Tetragonal TiAl2Si from first principles

TiAl2Si was modelled from ZrAl2Si (I-4m2) by replacing Zr by Ti.

r2SCAN: meta-GGA DFT (our DFT code), gave the structure
PBEsol: plane-wave DFT (our DFT code), relaxed for itself

Computing times, on virtual CPUs of a shared AMD EPYC server
Method | k-points | One run
r2SCAN (our DFT code) | 10×10×10 | 30 s on 1 CPU
PBEsol (our DFT code) | 10×10×10 | 22 s on 1 CPU
OFR2 (VASP) | 10×10×10 | not given
TPSS (VASP) | 10×10×10 | not given
HSE06 (our DFT code) | 8×8×8 | 48 s on 2 CPUs
RPA@r2SCAN (VASP) | n/a | not given
PBEsol+DMFT (w2dynamics) | 14×14×14 | not given
One run is the wall time to compute the 4-atom cell from scratch, at fixed geometry with those k-points, plus any analysis of its bands, orbitals and charges, which differs between methods. The RPA's time for a cell covers about twenty starts of its program, on the primitive cell and several k-meshes, which count as one run. DMFT's k-points and times are for primitive cells, which can have fewer atoms, and one run covers its bands and all the iterations of its loop.

The plasma energy is the unscreened one, from the bands' slopes on the Fermi surface, which was sampled on a fine grid of its own, and not on the k-mesh. It is not the plasmon's energy, which is shifted by transitions between bands. Among metals that have been measured, Drude fits to optical data mostly come within 10% of such values for simple and noble metals. They are up to about 40% lower for transition metals and their compounds, and lower still for strongly correlated ones. The mean over directions is a root mean square. The product ρλ of resistivity and mean free path follows from the Fermi surface alone, which was sampled on a fine grid of its own, and not on the k-mesh. It assumes one mean free path λ for all electrons, and gives neither ρ nor λ by itself. The smaller it is, the less resistivity a thin film's or wire's surfaces add. As a guide to real films it is rough: among metals that have been measured, fits to resistivity against thickness match it for some, and are larger for most, at times tenfold. The mean over directions is a harmonic one, and can be far from the value in any one direction: here the values in the basal plane and along c differ by a factor of up to 1.7.

Tetragonal, I-4m2 (No. 119), with a = 3.760 Å, c = 8.272 Å
Al 2b (0, 0, 1/2), 2c (0, 1/2, 1/4)
Si 2d (1/2, 0, 1/4)
Ti 2a (0, 0, 0)

Property | r2SCAN | PBEsol
Formation energy (eV/atom) | −0.425 | −0.456
Volume per atom (Å³) | 14.62 | 14.53
Drude plasma energy (mean over directions), in eV | 1.71 | 1.89
Resistivity times mean free path, ρλ (mean over directions), in 10⁻¹⁶ Ω m² | 52.1 | 42.5

It has no band gap in r2SCAN, and the states at the Fermi level are mainly Ti d. It has none in HSE06 either. Dynamical mean-field theory (PBEsol+DMFT in w2dynamics; U = 3.7 eV and J = 0.57 eV on Ti d) describes the paramagnet at 600 K. Such results depend on U and J. The paramagnet is a Fermi liquid. It has a mass enhancement of 1.1 and no large unscreened d moment.

At 0 K, r2SCAN finds no imaginary vibration in a supercell of 256 atoms. The RPA's numerical error is about 5 meV per atom in a crystal with a clear gap and 15 in one without, or at times three times that, so it doesn't resolve smaller differences. In RPA@r2SCAN (VASP), at the r2SCAN geometry, this crystal's formation energy from the elements is −0.369 eV/atom.